Computed properties of Ca3In6Bi2Sb (C2/m)

This crystal was derived from CaIn2Bi (P4/mmm) by replacing 33.3% of the Bi by Sb in an ordered pattern.

How was it computed?
We optimised the atoms and lattice with plane-wave r2SCAN in our DFT code, keeping the symmetry. For comparison we relaxed it with PBEsol (our DFT code), the machine-learned potential PET-OMat-S and SOGGA (VASP).

Computing times, on virtual CPUs of a shared AMD EPYC server
Method | k-points | One run
r2SCAN (our DFT code) | 7×7×5 | 2.1 min on 2 CPUs
PBEsol (our DFT code) | 7×7×5 | 2.6 min on 1 CPU
SOGGA (VASP) | 7×7×5 | not given
r2SCAN+SOC (our DFT code) | 7×7×5 | 1.7 min on 8 CPUs
HSE06 (our DFT code) | 7×7×5 | 1.7 min on 16 CPUs
PET-OMat-S | n/a | under 1 s on 1 CPU
One run is the wall time to compute the 12-atom cell from scratch, at fixed geometry with those k-points, plus any analysis of its bands, orbitals and charges, which differs between methods.

SOGGA is a GGA for solids, which keeps the gradient expansion to second order. The density of states is a broadened average over interpolated bands, and can be 20% or more from the value at the Fermi level itself. The k-mesh alone changes the proportions of a cell here by 1.3%, so axial ratios and single lattice constants are uncertain by about that much.

Where are the atoms?
data_Ca3In6Bi2Sb
_symmetry_space_group_name_H-M 'C2/m'
_symmetry_Int_Tables_number 12
_cell_length_a 12.173
_cell_length_b 6.583
_cell_length_c 8.348
_cell_angle_alpha 90
_cell_angle_beta 96.25
_cell_angle_gamma 90
loop_
_atom_site_label
_atom_site_fract_x
_atom_site_fract_y
_atom_site_fract_z
Ca1 0.3357 0 0.1727
Ca2 0 0 0.5
In1 0.0839 0.2514 0.1678
In2 0.25 0.25 0.5
Sb1 0 0.5 0.5
Bi1 0.8333 0 0.164

What does the calculation predict?
Property | r2SCAN | PBEsol | PET-OMat-S | SOGGA
Formation energy (eV/atom) | −0.460 | −0.433 | −0.416 | −0.428
Volume per atom (Å³) | 27.71 | 26.63 | 28.53 | 26.20
Bulk modulus (GPa) | n/a | n/a | 35 | n/a
Density of states within 0.4 eV of E_F (states/eV per atom) | 0.41 | 0.44 | n/a | 0.44

It has no band gap in r2SCAN. It has none in HSE06 either.

What is known of its stability?
At 0 K, r2SCAN finds it unstable, with imaginary vibration at the zone centre (down to 51i cm⁻¹).